Relaxed structures: Mn2CrGeS6

One point defect at a time was put into Mn2CrGeS6: Mn vacancy (site 1 of 2); Cu interstitial; Li interstitial. The perfect cell has 30 atoms. Its lattice was held, and the atoms relaxed.

A neutral Mn vacancy (site 1 of 2) in Mn2CrGeS6 (R3), 30-atom cell, spin-polarized, relaxed in r2SCAN:
29
Lattice="-3.0728 5.3222 0 6.1455 0 0 0 0 -16.5358" pbc="T T T"
S -0.896 1.955 -15.303
S 1.828 3.569 -15.303
S -0.932 5.12 -15.303
Ge 3.073 1.774 -14.398
Mn 0 3.548 -13.813
S 4.028 0.111 -12.606
S 1.155 1.778 -12.606
S 4.035 3.433 -12.606
Cr 0 0 -11.424
Mn 3.073 1.774 -11.069
S 1.848 0.059 -9.822
S 5.171 1.571 -9.822
S 2.199 3.692 -9.822
Ge 0 3.548 -8.705
Mn 0 0 -8.213
S 0.951 1.891 -7.02
S -1.911 3.554 -7.02
S 0.96 5.2 -7.02
Cr 3.073 1.774 -5.875
Mn 0 3.548 -5.414
S 2.126 0.177 -4.28
S 4.929 1.752 -4.28
S 2.163 3.393 -4.28
Ge 0 0 -2.786
Mn 3.073 1.774 -2.778
S 4.151 0.099 -1.529
S 1.083 1.678 -1.529
S 3.984 3.545 -1.529
Cr 0 3.548 -0.405

A neutral Mn vacancy (site 1 of 2) in Mn2CrGeS6 (R3), 30-atom cell, spin-polarized, relaxed in PBEsol:
29
Lattice="-2.938 5.0888 0 5.8761 0 0 0 0 -15.6782" pbc="T T T"
S -0.728 1.777 -14.507
S 1.763 3.57 -14.507
S -1.035 4.831 -14.507
Ge 2.938 1.696 -13.719
Mn 0 3.393 -13.05
S 3.834 0.114 -11.907
S 1.12 1.712 -11.907
S 3.861 3.263 -11.907
Cr 0 0 -10.823
Mn 2.938 1.696 -10.431
S 1.775 0.13 -9.287
S 4.876 1.472 -9.287
S 2.163 3.487 -9.287
Ge 0 3.393 -8.298
Mn 0 0 -7.785
S 0.871 1.758 -6.665
S -1.851 3.455 -6.665
S 0.98 4.964 -6.665
Cr 2.938 1.696 -5.574
Mn 0 3.393 -5.185
S 2.067 0.08 -4.106
S 4.773 1.75 -4.106
S 1.974 3.259 -4.106
Ge 0 0 -2.682
Mn 2.938 1.696 -2.688
S 3.925 0.135 -1.416
S 1.093 1.622 -1.416
S 3.796 3.331 -1.416
Cr 0 3.393 -0.386

A neutral Cu interstitial in Mn2CrGeS6 (R3), 30-atom cell, spin-polarized, relaxed in r2SCAN:
31
Lattice="-3.0728 5.3222 0 6.1455 0 0 0 0 -16.5358" pbc="T T T"
S -0.877 1.866 -15.352
S 1.896 3.63 -15.352
S -1.018 5.149 -15.352
Ge 3.073 1.774 -14.254
Cu 0 0 -13.974
Mn 0 3.548 -13.677
S 4.108 0.108 -12.517
S 1.112 1.711 -12.517
S 3.998 3.503 -12.517
Cr 0 0 -11.235
Mn 3.073 1.774 -10.986
S 1.87 0.08 -9.738
S 5.142 1.58 -9.738
S 2.207 3.663 -9.738
Ge 0 3.548 -8.701
Mn 0 0 -8.145
S 0.967 1.887 -7.003
S -1.922 3.541 -7.003
S 0.955 5.216 -7.003
Cr 3.073 1.774 -5.887
Mn 0 3.548 -5.5
S 2.208 0.136 -4.317
S 4.924 1.845 -4.317
S 2.086 3.342 -4.317
Ge 0 0 -3.305
Mn 3.073 1.774 -2.718
S 0.957 1.703 -1.566
S -2.076 3.642 -1.566
S 1.119 5.3 -1.566
Cr 0 3.548 -0.403
Mn 0 0 -0.158

A neutral Cu interstitial in Mn2CrGeS6 (R3), 30-atom cell, spin-polarized, relaxed in PBEsol:
31
Lattice="-2.938 5.0888 0 5.8761 0 0 0 0 -15.6782" pbc="T T T"
S -0.804 1.818 -14.57
S 1.766 3.484 -14.57
S -0.962 4.876 -14.57
Ge 2.938 1.696 -13.504
Cu 0 0 -13.188
Mn 0 3.393 -13.044
S 3.796 0.039 -11.87
S 1.074 1.781 -11.87
S 3.944 3.268 -11.87
Cr 0 0 -10.698
Mn 2.938 1.696 -10.39
S 1.786 0.146 -9.246
S 4.856 1.474 -9.246
S 2.171 3.469 -9.246
Ge 0 3.393 -8.263
Mn 0 0 -7.755
S 0.859 1.755 -6.645
S -1.848 3.467 -6.645
S 0.989 4.955 -6.645
Cr 2.938 1.696 -5.597
Mn 0 3.393 -5.18
S 2.174 0.097 -4.076
S 4.705 1.835 -4.076
S 1.935 3.157 -4.076
Ge 0 0 -3.121
Mn 2.938 1.696 -2.575
S 4.033 0.066 -1.477
S 0.978 1.563 -1.477
S 3.803 3.46 -1.477
Cr 0 3.393 -0.43
Mn 0 0 -0.037

A neutral Li interstitial in Mn2CrGeS6 (R3), 30-atom cell, spin-polarized, relaxed in r2SCAN:
31
Lattice="-3.0728 5.3222 0 6.1455 0 0 0 0 -16.5358" pbc="T T T"
S -0.881 1.88 -15.369
S 1.885 3.619 -15.369
S -1.004 5.145 -15.369
Ge 3.073 1.774 -14.257
Li 0 0 -13.943
Mn 0 3.548 -13.7
S 4.079 0.084 -12.491
S 1.106 1.747 -12.491
S 4.033 3.49 -12.491
Cr 0 0 -11.242
Mn 3.073 1.774 -10.99
S 1.861 0.085 -9.729
S 5.141 1.57 -9.729
S 2.216 3.668 -9.729
Ge 0 3.548 -8.707
Mn 0 0 -8.145
S 0.965 1.885 -7.004
S -1.923 3.544 -7.004
S 0.957 5.215 -7.004
Cr 3.073 1.774 -5.888
Mn 0 3.548 -5.501
S 2.211 0.136 -4.32
S 4.922 1.846 -4.32
S 2.086 3.34 -4.32
Ge 0 0 -3.306
Mn 3.073 1.774 -2.719
S 0.953 1.701 -1.574
S -2.076 3.647 -1.574
S 1.123 5.297 -1.574
Cr 0 3.548 -0.407
Mn 0 0 -0.155

A neutral Li interstitial in Mn2CrGeS6 (R3), 30-atom cell, spin-polarized, relaxed in PBEsol:
31
Lattice="-2.938 5.0888 0 5.8761 0 0 0 0 -15.6782" pbc="T T T"
S -0.801 1.811 -14.579
S 1.77 3.489 -14.579
S -0.969 4.877 -14.579
Ge 2.938 1.696 -13.509
Li 0 0 -13.192
Mn 0 3.393 -13.029
S 3.793 0.043 -11.851
S 1.079 1.782 -11.851
S 3.942 3.263 -11.851
Cr 0 0 -10.695
Mn 2.938 1.696 -10.373
S 1.784 0.151 -9.241
S 4.853 1.469 -9.241
S 2.177 3.468 -9.241
Ge 0 3.393 -8.269
Mn 0 0 -7.75
S 0.859 1.756 -6.646
S -1.847 3.466 -6.646
S 0.987 4.955 -6.646
Cr 2.938 1.696 -5.599
Mn 0 3.393 -5.182
S 2.175 0.097 -4.079
S 4.704 1.835 -4.079
S 1.935 3.157 -4.079
Ge 0 0 -3.13
Mn 2.938 1.696 -2.58
S 4.034 0.063 -1.486
S 0.976 1.564 -1.486
S 3.805 3.462 -1.486
Cr 0 3.393 -0.429
Mn 0 0 -0.052
